Relaxed structures: Ni3Cu3Sn2

Hydrostatic pressure was applied to Ni3Cu3Sn2. The atoms and the lattice relaxed at each pressure.

Ni3Cu3Sn2 (R-3m), unstable to distortion according to a learned potential, relaxed in PBEsol (SIESTA):
{"group": "R-3m", "cell": {"a": 4.201, "c": 20.842}, "sites": [["Cu", "3a", 0, 0, 0], ["Cu", "6c", 0, 0, 0.1267], ["Ni", "3b", 0, 0, 0.5], ["Ni", "6c", 0, 0, 0.375], ["Sn", "6c", 0, 0, 0.2523]]}

Ni3Cu3Sn2 (R-3m), at 5 GPa, relaxed in PBE (VASP):
{"group": "R-3m", "cell": {"a": 4.204, "c": 20.848}, "sites": [["Cu", "3a", 0, 0, 0], ["Cu", "6c", 0, 0, 0.1268], ["Ni", "3b", 0, 0, 0.5], ["Ni", "6c", 0, 0, 0.3754], ["Sn", "6c", 0, 0, 0.2525]]}

Ni3Cu3Sn2 (R-3m), at 5 GPa, relaxed in PBEsol (SIESTA):
{"group": "R-3m", "cell": {"a": 4.162, "c": 20.607}, "sites": [["Cu", "3a", 0, 0, 0], ["Cu", "6c", 0, 0, 0.1262], ["Ni", "3b", 0, 0, 0.5], ["Ni", "6c", 0, 0, 0.3749], ["Sn", "6c", 0, 0, 0.252]]}

Ni3Cu3Sn2 (R-3m), at 10 GPa, relaxed in PBE (VASP):
{"group": "R-3m", "cell": {"a": 4.165, "c": 20.635}, "sites": [["Cu", "3a", 0, 0, 0], ["Cu", "6c", 0, 0, 0.1265], ["Ni", "3b", 0, 0, 0.5], ["Ni", "6c", 0, 0, 0.3753], ["Sn", "6c", 0, 0, 0.2523]]}

Ni3Cu3Sn2 (R-3m), at 10 GPa, relaxed in PBEsol (SIESTA):
{"group": "R-3m", "cell": {"a": 4.13, "c": 20.417}, "sites": [["Cu", "3a", 0, 0, 0], ["Cu", "6c", 0, 0, 0.1261], ["Ni", "3b", 0, 0, 0.5], ["Ni", "6c", 0, 0, 0.3751], ["Sn", "6c", 0, 0, 0.2519]]}

Ni3Cu3Sn2 (R-3m), at 20 GPa, relaxed in PBE (VASP):
{"group": "R-3m", "cell": {"a": 4.1, "c": 20.288}, "sites": [["Cu", "3a", 0, 0, 0], ["Cu", "6c", 0, 0, 0.1262], ["Ni", "3b", 0, 0, 0.5], ["Ni", "6c", 0, 0, 0.3751], ["Sn", "6c", 0, 0, 0.2519]]}

Ni3Cu3Sn2 (R-3m), at 20 GPa, relaxed in PBEsol (SIESTA):
{"group": "R-3m", "cell": {"a": 4.067, "c": 20.124}, "sites": [["Cu", "3a", 0, 0, 0], ["Cu", "6c", 0, 0, 0.1259], ["Ni", "3b", 0, 0, 0.5], ["Ni", "6c", 0, 0, 0.3748], ["Sn", "6c", 0, 0, 0.2515]]}
